Relaxed structures: VNbMoP3

Biaxial strain was applied to VNbMoP3 in the (0001) plane. Positive strain is tensile. The atoms and the rest of the lattice relaxed, so that the only stress is the imposed one.

VNbMoP3 (R3), relaxed in LDA (VASP):
{"group": "R3", "cell": {"a": 5.535, "c": 9.587}, "sites": [["Mo", "3a", 0, 0, 0.3305], ["Nb", "3a", 0, 0, 0.0017], ["P", "9b", 0.0055, 0.3458, 0.1667], ["V", "3a", 0, 0, 0.6679]]}

VNbMoP3 (R3), relaxed in SOGGA (VASP):
{"group": "R3", "cell": {"a": 5.517, "c": 9.621}, "sites": [["Mo", "3a", 0, 0, 0.3304], ["Nb", "3a", 0, 0, 0.0019], ["P", "9b", 0.0045, 0.3451, 0.1666], ["V", "3a", 0, 0, 0.6678]]}

VNbMoP3 (R3), relaxed in r2SCAN+D3(BJ)-ATM (our DFT code):
{"group": "R3", "cell": {"a": 5.593, "c": 9.611}, "sites": [["Mo", "3a", 0, 0, 0.331], ["Nb", "3a", 0, 0, 0.0014], ["P", "9b", 0.0046, 0.3442, 0.1667], ["V", "3a", 0, 0, 0.6675]]}

VNbMoP3 (R3), -1.6% biaxial strain in the (0001) plane, relaxed in r2SCAN (our DFT code):
{"group": "R3", "cell": {"a": 5.529, "c": 9.74}, "sites": [["Mo", "3a", 0, 0, 0.3307], ["Nb", "3a", 0, 0, 0.0017], ["P", "9b", 0.0044, 0.3446, 0.1667], ["V", "3a", 0, 0, 0.6676]]}

VNbMoP3 (R3), -1.6% biaxial strain in the (0001) plane, relaxed in PBEsol (our DFT code):
{"group": "R3", "cell": {"a": 5.461, "c": 9.74}, "sites": [["Mo", "3a", 0, 0, 0.3301], ["Nb", "3a", 0, 0, 0.002], ["P", "9b", 0.0044, 0.3455, 0.1666], ["V", "3a", 0, 0, 0.6679]]}

VNbMoP3 (R3), -1.6% biaxial strain in the (0001) plane, relaxed in SOGGA (VASP):
{"group": "R3", "cell": {"a": 5.429, "c": 9.744}, "sites": [["Mo", "3a", 0, 0, 0.3299], ["Nb", "3a", 0, 0, 0.0022], ["P", "9b", 0.0043, 0.3458, 0.1666], ["V", "3a", 0, 0, 0.6679]]}

VNbMoP3 (R3), -1.6% biaxial strain in the (0001) plane, relaxed in r2SCAN+D3(BJ)-ATM (our DFT code):
{"group": "R3", "cell": {"a": 5.503, "c": 9.726}, "sites": [["Mo", "3a", 0, 0, 0.3306], ["Nb", "3a", 0, 0, 0.0018], ["P", "9b", 0.0044, 0.3449, 0.1667], ["V", "3a", 0, 0, 0.6677]]}

VNbMoP3 (R3), -1.6% biaxial strain in the (0001) plane, relaxed in HSE06 (our DFT code):
{"group": "R3", "cell": {"a": 5.464, "c": 9.721}, "sites": [["Mo", "3a", 0, 0, 0.3302], ["Nb", "3a", 0, 0, 0.0021], ["P", "9b", 0.0045, 0.3458, 0.1667], ["V", "3a", 0, 0, 0.6676]]}

VNbMoP3 (R3), -0.8% biaxial strain in the (0001) plane, relaxed in r2SCAN (our DFT code):
{"group": "R3", "cell": {"a": 5.573, "c": 9.681}, "sites": [["Mo", "3a", 0, 0, 0.3309], ["Nb", "3a", 0, 0, 0.0015], ["P", "9b", 0.0045, 0.3443, 0.1667], ["V", "3a", 0, 0, 0.6675]]}

VNbMoP3 (R3), -0.8% biaxial strain in the (0001) plane, relaxed in PBEsol (our DFT code):
{"group": "R3", "cell": {"a": 5.505, "c": 9.68}, "sites": [["Mo", "3a", 0, 0, 0.3304], ["Nb", "3a", 0, 0, 0.0019], ["P", "9b", 0.0045, 0.3452, 0.1666], ["V", "3a", 0, 0, 0.6678]]}

VNbMoP3 (R3), -0.8% biaxial strain in the (0001) plane, relaxed in SOGGA (VASP):
{"group": "R3", "cell": {"a": 5.473, "c": 9.683}, "sites": [["Mo", "3a", 0, 0, 0.3302], ["Nb", "3a", 0, 0, 0.002], ["P", "9b", 0.0044, 0.3455, 0.1666], ["V", "3a", 0, 0, 0.6679]]}

VNbMoP3 (R3), -0.8% biaxial strain in the (0001) plane, relaxed in r2SCAN+D3(BJ)-ATM (our DFT code):
{"group": "R3", "cell": {"a": 5.548, "c": 9.668}, "sites": [["Mo", "3a", 0, 0, 0.3308], ["Nb", "3a", 0, 0, 0.0016], ["P", "9b", 0.0045, 0.3445, 0.1667], ["V", "3a", 0, 0, 0.6676]]}

VNbMoP3 (R3), -0.8% biaxial strain in the (0001) plane, relaxed in HSE06 (our DFT code):
{"group": "R3", "cell": {"a": 5.508, "c": 9.663}, "sites": [["Mo", "3a", 0, 0, 0.3304], ["Nb", "3a", 0, 0, 0.0019], ["P", "9b", 0.0047, 0.3456, 0.1667], ["V", "3a", 0, 0, 0.6675]]}

VNbMoP3 (R3), +0.8% biaxial strain in the (0001) plane, relaxed in r2SCAN (our DFT code):
{"group": "R3", "cell": {"a": 5.663, "c": 9.566}, "sites": [["Mo", "3a", 0, 0, 0.3314], ["Nb", "3a", 0, 0, 0.0011], ["P", "9b", 0.0048, 0.3437, 0.1667], ["V", "3a", 0, 0, 0.6674]]}

VNbMoP3 (R3), +0.8% biaxial strain in the (0001) plane, relaxed in PBEsol (our DFT code):
{"group": "R3", "cell": {"a": 5.594, "c": 9.558}, "sites": [["Mo", "3a", 0, 0, 0.3308], ["Nb", "3a", 0, 0, 0.0015], ["P", "9b", 0.0047, 0.3446, 0.1667], ["V", "3a", 0, 0, 0.6677]]}

VNbMoP3 (R3), +0.8% biaxial strain in the (0001) plane, relaxed in SOGGA (VASP):
{"group": "R3", "cell": {"a": 5.561, "c": 9.56}, "sites": [["Mo", "3a", 0, 0, 0.3306], ["Nb", "3a", 0, 0, 0.0017], ["P", "9b", 0.0046, 0.3448, 0.1667], ["V", "3a", 0, 0, 0.6678]]}

VNbMoP3 (R3), +0.8% biaxial strain in the (0001) plane, relaxed in r2SCAN+D3(BJ)-ATM (our DFT code):
{"group": "R3", "cell": {"a": 5.637, "c": 9.554}, "sites": [["Mo", "3a", 0, 0, 0.3313], ["Nb", "3a", 0, 0, 0.0012], ["P", "9b", 0.0047, 0.3439, 0.1667], ["V", "3a", 0, 0, 0.6674]]}

VNbMoP3 (R3), +0.8% biaxial strain in the (0001) plane, relaxed in HSE06 (our DFT code):
{"group": "R3", "cell": {"a": 5.597, "c": 9.547}, "sites": [["Mo", "3a", 0, 0, 0.3308], ["Nb", "3a", 0, 0, 0.0015], ["P", "9b", 0.005, 0.3451, 0.1668], ["V", "3a", 0, 0, 0.6674]]}

VNbMoP3 (R3), +1.6% biaxial strain in the (0001) plane, relaxed in r2SCAN (our DFT code):
{"group": "R3", "cell": {"a": 5.708, "c": 9.511}, "sites": [["Mo", "3a", 0, 0, 0.3316], ["Nb", "3a", 0, 0, 0.0009], ["P", "9b", 0.0049, 0.3434, 0.1667], ["V", "3a", 0, 0, 0.6673]]}

VNbMoP3 (R3), +1.6% biaxial strain in the (0001) plane, relaxed in PBEsol (our DFT code):
{"group": "R3", "cell": {"a": 5.638, "c": 9.499}, "sites": [["Mo", "3a", 0, 0, 0.331], ["Nb", "3a", 0, 0, 0.0013], ["P", "9b", 0.0048, 0.3443, 0.1667], ["V", "3a", 0, 0, 0.6676]]}

VNbMoP3 (R3), +1.6% biaxial strain in the (0001) plane, relaxed in LDA (VASP):
{"group": "R3", "cell": {"a": 5.623, "c": 9.468}, "sites": [["Mo", "3a", 0, 0, 0.3309], ["Nb", "3a", 0, 0, 0.0013], ["P", "9b", 0.0057, 0.3451, 0.1667], ["V", "3a", 0, 0, 0.6678]]}

VNbMoP3 (R3), +1.6% biaxial strain in the (0001) plane, relaxed in SOGGA (VASP):
{"group": "R3", "cell": {"a": 5.605, "c": 9.5}, "sites": [["Mo", "3a", 0, 0, 0.3308], ["Nb", "3a", 0, 0, 0.0015], ["P", "9b", 0.0047, 0.3445, 0.1667], ["V", "3a", 0, 0, 0.6677]]}

VNbMoP3 (R3), +1.6% biaxial strain in the (0001) plane, relaxed in r2SCAN+D3(BJ)-ATM (our DFT code):
{"group": "R3", "cell": {"a": 5.682, "c": 9.498}, "sites": [["Mo", "3a", 0, 0, 0.3315], ["Nb", "3a", 0, 0, 0.001], ["P", "9b", 0.0049, 0.3437, 0.1667], ["V", "3a", 0, 0, 0.6673]]}

VNbMoP3 (R3), +1.6% biaxial strain in the (0001) plane, relaxed in HSE06 (our DFT code):
{"group": "R3", "cell": {"a": 5.641, "c": 9.491}, "sites": [["Mo", "3a", 0, 0, 0.331], ["Nb", "3a", 0, 0, 0.0013], ["P", "9b", 0.0052, 0.3448, 0.1668], ["V", "3a", 0, 0, 0.6674]]}

VNbMoP3 (R3), +1.6% biaxial strain in the (0001) plane, other dimensions held, relaxed in r2SCAN (our DFT code):
{"group": "R3", "cell": {"a": 5.708, "c": 9.623}, "sites": [["Mo", "3a", 0, 0, 0.3316], ["Nb", "3a", 0, 0, 0.0009], ["P", "9b", 0.0048, 0.3432, 0.1667], ["V", "3a", 0, 0, 0.6673]]}

VNbMoP3 (R3), +1.6% biaxial strain in the (0001) plane, other dimensions held, relaxed in PBEsol (our DFT code):
{"group": "R3", "cell": {"a": 5.638, "c": 9.619}, "sites": [["Mo", "3a", 0, 0, 0.331], ["Nb", "3a", 0, 0, 0.0013], ["P", "9b", 0.0047, 0.344, 0.1667], ["V", "3a", 0, 0, 0.6677]]}

VNbMoP3 (R3), +1.6% biaxial strain in the (0001) plane, other dimensions held, relaxed in SOGGA (VASP):
{"group": "R3", "cell": {"a": 5.605, "c": 9.621}, "sites": [["Mo", "3a", 0, 0, 0.3308], ["Nb", "3a", 0, 0, 0.0015], ["P", "9b", 0.0046, 0.3442, 0.1667], ["V", "3a", 0, 0, 0.6677]]}

VNbMoP3 (R3), +1.6% biaxial strain in the (0001) plane, other dimensions held, relaxed in r2SCAN+D3(BJ)-ATM (our DFT code):
{"group": "R3", "cell": {"a": 5.682, "c": 9.611}, "sites": [["Mo", "3a", 0, 0, 0.3315], ["Nb", "3a", 0, 0, 0.0011], ["P", "9b", 0.0048, 0.3434, 0.1667], ["V", "3a", 0, 0, 0.6673]]}

VNbMoP3 (R3), +1.6% biaxial strain in the (0001) plane, other dimensions held, relaxed in HSE06 (our DFT code):
{"group": "R3", "cell": {"a": 5.641, "c": 9.604}, "sites": [["Mo", "3a", 0, 0, 0.331], ["Nb", "3a", 0, 0, 0.0013], ["P", "9b", 0.0051, 0.3446, 0.1668], ["V", "3a", 0, 0, 0.6673]]}
